Relaxed structures: CaGaAlSe2S2

Biaxial strain was applied to CaGaAlSe2S2 in the (010) plane. Positive strain is tensile. Indices refer to the conventional cell of the ordered crystal (P21). The atoms and the rest of the lattice relaxed, so that the only stress is the imposed one.

CaGaAlSe2S2 (P21), relaxed in r2SCAN+D3(BJ)-ATM (our DFT code):
{"group": "P2_1", "cell": {"a": 6.94, "b": 7.618, "c": 6.945, "beta": 112.77}, "sites": [["Al", "2a", 0.3747, 0.7554, 0.6505], ["Ca", "2a", 0.0122, 0.9997, 0.9883], ["Ga", "2a", 0.3476, 0.2455, 0.6298], ["S", "2a", 0.2504, 0.997, 0.7476], ["S", "2a", 0.2738, 0.2502, 0.2728], ["Se", "2a", 0.2418, 0.5025, 0.7594], ["Se", "2a", 0.2783, 0.7497, 0.2799]]}

CaGaAlSe2S2 (P21), -1.6% biaxial strain in the (010) plane, relaxed in r2SCAN (our DFT code) (doubtful: two programs disagree under PBEsol):
{"group": "P2_1", "cell": {"a": 6.859, "b": 7.713, "c": 6.865, "beta": 112.69}, "sites": [["Al", "2a", 0.374, 0.7556, 0.6512], ["Ca", "2a", 0.012, 0.9998, 0.989], ["Ga", "2a", 0.3467, 0.2452, 0.6304], ["S", "2a", 0.2502, 0.9971, 0.747], ["S", "2a", 0.2714, 0.2503, 0.2704], ["Se", "2a", 0.2426, 0.5024, 0.7593], ["Se", "2a", 0.276, 0.7496, 0.2775]]}

CaGaAlSe2S2 (P21), -1.6% biaxial strain in the (010) plane, relaxed in PBEsol (our DFT code) (doubtful: two programs disagree under PBEsol):
{"group": "P2_1", "cell": {"a": 6.823, "b": 7.651, "c": 6.825, "beta": 113.01}, "sites": [["Al", "2a", 0.3733, 0.7572, 0.6538], ["Ca", "2a", 0.0307, 0, 0.0052], ["Ga", "2a", 0.3441, 0.247, 0.6303], ["S", "2a", 0.2128, 0.9973, 0.7127], ["S", "2a", 0.2692, 0.2624, 0.2689], ["Se", "2a", 0.276, 0.7343, 0.2779], ["Se", "2a", 0.2779, 0.5018, 0.7995]]}

CaGaAlSe2S2 (P21), -1.6% biaxial strain in the (010) plane, relaxed in r2SCAN+D3(BJ)-ATM (our DFT code):
{"group": "P2_1", "cell": {"a": 6.829, "b": 7.686, "c": 6.834, "beta": 112.77}, "sites": [["Al", "2a", 0.3741, 0.7556, 0.6518], ["Ca", "2a", 0.0122, 0.9998, 0.9894], ["Ga", "2a", 0.3461, 0.2453, 0.6304], ["S", "2a", 0.249, 0.9971, 0.7468], ["S", "2a", 0.2705, 0.2505, 0.2696], ["Se", "2a", 0.2427, 0.5024, 0.7606], ["Se", "2a", 0.2758, 0.7493, 0.2772]]}

CaGaAlSe2S2 (P21), -1.6% biaxial strain in the (010) plane, relaxed in LDA (CP2K):
{"group": "P2_1", "cell": {"a": 6.753, "b": 7.593, "c": 6.759, "beta": 113.24}, "sites": [["Al", "2a", 0.3716, 0.7579, 0.6547], ["Ca", "2a", 0.0333, 0.0002, 0.0095], ["Ga", "2a", 0.3419, 0.2465, 0.631], ["S", "2a", 0.2022, 0.9965, 0.7049], ["S", "2a", 0.2695, 0.2652, 0.2687], ["Se", "2a", 0.2755, 0.7318, 0.2777], ["Se", "2a", 0.2847, 0.502, 0.8082]]}

CaGaAlSe2S2 (P21), -0.8% biaxial strain in the (010) plane, relaxed in r2SCAN (our DFT code) (doubtful: two programs disagree under PBEsol):
{"group": "P2_1", "cell": {"a": 6.915, "b": 7.679, "c": 6.921, "beta": 112.69}, "sites": [["Al", "2a", 0.3744, 0.7555, 0.6506], ["Ca", "2a", 0.012, 0.9998, 0.9886], ["Ga", "2a", 0.3476, 0.2453, 0.6301], ["S", "2a", 0.2508, 0.997, 0.7473], ["S", "2a", 0.273, 0.2502, 0.2721], ["Se", "2a", 0.2423, 0.5024, 0.7589], ["Se", "2a", 0.2772, 0.7498, 0.2788]]}

CaGaAlSe2S2 (P21), -0.8% biaxial strain in the (010) plane, relaxed in PBEsol (our DFT code) (doubtful: two programs disagree under PBEsol):
{"group": "P2_1", "cell": {"a": 6.879, "b": 7.641, "c": 6.881, "beta": 113.01}, "sites": [["Al", "2a", 0.3749, 0.7556, 0.6525], ["Ca", "2a", 0.0151, 0.9997, 0.9904], ["Ga", "2a", 0.3456, 0.2458, 0.6298], ["S", "2a", 0.2435, 0.9972, 0.7435], ["S", "2a", 0.2699, 0.2518, 0.2696], ["Se", "2a", 0.2451, 0.5024, 0.7667], ["Se", "2a", 0.2767, 0.7475, 0.2778]]}

CaGaAlSe2S2 (P21), -0.8% biaxial strain in the (010) plane, relaxed in r2SCAN+D3(BJ)-ATM (our DFT code):
{"group": "P2_1", "cell": {"a": 6.885, "b": 7.65, "c": 6.89, "beta": 112.77}, "sites": [["Al", "2a", 0.3744, 0.7555, 0.6512], ["Ca", "2a", 0.012, 0.9997, 0.9887], ["Ga", "2a", 0.3469, 0.2454, 0.6301], ["S", "2a", 0.2501, 0.9971, 0.7477], ["S", "2a", 0.2721, 0.2502, 0.2713], ["Se", "2a", 0.2417, 0.5025, 0.7596], ["Se", "2a", 0.2771, 0.7497, 0.2786]]}

CaGaAlSe2S2 (P21), -0.8% biaxial strain in the (010) plane, relaxed in LDA (CP2K):
{"group": "P2_1", "cell": {"a": 6.808, "b": 7.563, "c": 6.814, "beta": 113.24}, "sites": [["Al", "2a", 0.3723, 0.7573, 0.6539], ["Ca", "2a", 0.0286, 0.0003, 0.0051], ["Ga", "2a", 0.3429, 0.2463, 0.6305], ["S", "2a", 0.2091, 0.9963, 0.7118], ["S", "2a", 0.2708, 0.2621, 0.2699], ["Se", "2a", 0.2766, 0.7355, 0.2786], ["Se", "2a", 0.2782, 0.5021, 0.8016]]}

CaGaAlSe2S2 (P21), +0.8% biaxial strain in the (010) plane, relaxed in r2SCAN (our DFT code) (doubtful: two programs disagree under PBEsol):
{"group": "P2_1", "cell": {"a": 7.026, "b": 7.619, "c": 7.032, "beta": 112.69}, "sites": [["Al", "2a", 0.375, 0.7553, 0.6491], ["Ca", "2a", 0.0127, 0.9997, 0.9877], ["Ga", "2a", 0.3492, 0.2455, 0.6295], ["S", "2a", 0.2517, 0.997, 0.7468], ["S", "2a", 0.2763, 0.2501, 0.2752], ["Se", "2a", 0.2427, 0.5024, 0.7583], ["Se", "2a", 0.2795, 0.7499, 0.2812]]}

CaGaAlSe2S2 (P21), +0.8% biaxial strain in the (010) plane, relaxed in PBEsol (our DFT code) (doubtful: two programs disagree under PBEsol):
{"group": "P2_1", "cell": {"a": 6.99, "b": 7.574, "c": 6.992, "beta": 113.01}, "sites": [["Al", "2a", 0.3756, 0.7551, 0.6511], ["Ca", "2a", 0.0139, 0.9998, 0.9877], ["Ga", "2a", 0.3474, 0.2458, 0.6293], ["S", "2a", 0.248, 0.9971, 0.7469], ["S", "2a", 0.2733, 0.2506, 0.2729], ["Se", "2a", 0.2419, 0.5024, 0.7625], ["Se", "2a", 0.2792, 0.7493, 0.2804]]}

CaGaAlSe2S2 (P21), +0.8% biaxial strain in the (010) plane, relaxed in r2SCAN+D3(BJ)-ATM (our DFT code):
{"group": "P2_1", "cell": {"a": 6.996, "b": 7.589, "c": 7.001, "beta": 112.77}, "sites": [["Al", "2a", 0.375, 0.7553, 0.6497], ["Ca", "2a", 0.0125, 0.9997, 0.9878], ["Ga", "2a", 0.3485, 0.2456, 0.6295], ["S", "2a", 0.251, 0.997, 0.7475], ["S", "2a", 0.2754, 0.2501, 0.2743], ["Se", "2a", 0.2418, 0.5025, 0.7589], ["Se", "2a", 0.2794, 0.7499, 0.281]]}

CaGaAlSe2S2 (P21), +0.8% biaxial strain in the (010) plane, relaxed in LDA (CP2K):
{"group": "P2_1", "cell": {"a": 6.917, "b": 7.523, "c": 6.924, "beta": 113.24}, "sites": [["Al", "2a", 0.3743, 0.7555, 0.6522], ["Ca", "2a", 0.0121, 0.9999, 0.9892], ["Ga", "2a", 0.3459, 0.2452, 0.63], ["S", "2a", 0.2464, 0.9966, 0.7487], ["S", "2a", 0.2732, 0.2506, 0.2723], ["Se", "2a", 0.2401, 0.5028, 0.7632], ["Se", "2a", 0.2782, 0.7496, 0.28]]}

CaGaAlSe2S2 (P21), +1.6% biaxial strain in the (010) plane, relaxed in r2SCAN (our DFT code) (doubtful: two programs disagree under PBEsol):
{"group": "P2_1", "cell": {"a": 7.082, "b": 7.594, "c": 7.088, "beta": 112.69}, "sites": [["Al", "2a", 0.3753, 0.7552, 0.6482], ["Ca", "2a", 0.0131, 0.9997, 0.987], ["Ga", "2a", 0.3501, 0.2456, 0.6292], ["S", "2a", 0.2525, 0.997, 0.7465], ["S", "2a", 0.2778, 0.2501, 0.2766], ["Se", "2a", 0.2429, 0.5025, 0.7575], ["Se", "2a", 0.2804, 0.75, 0.2822]]}

CaGaAlSe2S2 (P21), +1.6% biaxial strain in the (010) plane, relaxed in PBEsol (our DFT code) (doubtful: two programs disagree under PBEsol):
{"group": "P2_1", "cell": {"a": 7.045, "b": 7.546, "c": 7.047, "beta": 113.01}, "sites": [["Al", "2a", 0.3759, 0.755, 0.6502], ["Ca", "2a", 0.0142, 0.9998, 0.987], ["Ga", "2a", 0.3483, 0.2459, 0.629], ["S", "2a", 0.2489, 0.997, 0.7468], ["S", "2a", 0.2748, 0.2505, 0.2744], ["Se", "2a", 0.2419, 0.5024, 0.7617], ["Se", "2a", 0.2803, 0.7495, 0.2815]]}

CaGaAlSe2S2 (P21), +1.6% biaxial strain in the (010) plane, relaxed in r2SCAN+D3(BJ)-ATM (our DFT code):
{"group": "P2_1", "cell": {"a": 7.051, "b": 7.563, "c": 7.057, "beta": 112.77}, "sites": [["Al", "2a", 0.3753, 0.7551, 0.6489], ["Ca", "2a", 0.0129, 0.9997, 0.9872], ["Ga", "2a", 0.3493, 0.2457, 0.6291], ["S", "2a", 0.2517, 0.997, 0.7472], ["S", "2a", 0.2769, 0.2501, 0.2758], ["Se", "2a", 0.2421, 0.5025, 0.7583], ["Se", "2a", 0.2804, 0.7499, 0.2821]]}

CaGaAlSe2S2 (P21), +1.6% biaxial strain in the (010) plane, relaxed in LDA (CP2K):
{"group": "P2_1", "cell": {"a": 6.972, "b": 7.495, "c": 6.979, "beta": 113.24}, "sites": [["Al", "2a", 0.3746, 0.7553, 0.6514], ["Ca", "2a", 0.0123, 0.9999, 0.9885], ["Ga", "2a", 0.3466, 0.2452, 0.6297], ["S", "2a", 0.2474, 0.9966, 0.7489], ["S", "2a", 0.2747, 0.2504, 0.2738], ["Se", "2a", 0.2398, 0.5028, 0.7623], ["Se", "2a", 0.2794, 0.7498, 0.2811]]}

CaGaAlSe2S2 (P21), +1.6% biaxial strain in the (010) plane, other dimensions held, relaxed in r2SCAN (our DFT code) (doubtful: two programs disagree under PBEsol):
{"group": "P2_1", "cell": {"a": 7.082, "b": 7.647, "c": 7.088, "beta": 112.69}, "sites": [["Al", "2a", 0.375, 0.7554, 0.648], ["Ca", "2a", 0.013, 0.9997, 0.9871], ["Ga", "2a", 0.3503, 0.2455, 0.6294], ["S", "2a", 0.2532, 0.997, 0.746], ["S", "2a", 0.2778, 0.25, 0.2766], ["Se", "2a", 0.2435, 0.5024, 0.7568], ["Se", "2a", 0.2798, 0.75, 0.2816]]}

CaGaAlSe2S2 (P21), +1.6% biaxial strain in the (010) plane, other dimensions held, relaxed in PBEsol (our DFT code) (doubtful: two programs disagree under PBEsol):
{"group": "P2_1", "cell": {"a": 7.045, "b": 7.605, "c": 7.047, "beta": 113.01}, "sites": [["Al", "2a", 0.3756, 0.7551, 0.65], ["Ca", "2a", 0.014, 0.9998, 0.987], ["Ga", "2a", 0.3486, 0.2457, 0.6293], ["S", "2a", 0.2499, 0.9971, 0.7466], ["S", "2a", 0.2748, 0.2504, 0.2743], ["Se", "2a", 0.2423, 0.5023, 0.7605], ["Se", "2a", 0.2796, 0.7496, 0.2808]]}

CaGaAlSe2S2 (P21), +1.6% biaxial strain in the (010) plane, other dimensions held, relaxed in r2SCAN+D3(BJ)-ATM (our DFT code):
{"group": "P2_1", "cell": {"a": 7.051, "b": 7.618, "c": 7.057, "beta": 112.77}, "sites": [["Al", "2a", 0.375, 0.7553, 0.6487], ["Ca", "2a", 0.0128, 0.9997, 0.9873], ["Ga", "2a", 0.3496, 0.2455, 0.6294], ["S", "2a", 0.2523, 0.997, 0.7467], ["S", "2a", 0.2769, 0.25, 0.2757], ["Se", "2a", 0.2427, 0.5025, 0.7575], ["Se", "2a", 0.2798, 0.7499, 0.2814]]}

CaGaAlSe2S2 (P21), +1.6% biaxial strain in the (010) plane, other dimensions held, relaxed in LDA (CP2K):
{"group": "P2_1", "cell": {"a": 6.972, "b": 7.555, "c": 6.979, "beta": 113.24}, "sites": [["Al", "2a", 0.3742, 0.7555, 0.6512], ["Ca", "2a", 0.012, 0.9998, 0.9885], ["Ga", "2a", 0.3469, 0.2451, 0.63], ["S", "2a", 0.2484, 0.9967, 0.7487], ["S", "2a", 0.2746, 0.2503, 0.2737], ["Se", "2a", 0.2402, 0.5027, 0.7612], ["Se", "2a", 0.2787, 0.7499, 0.2804]]}
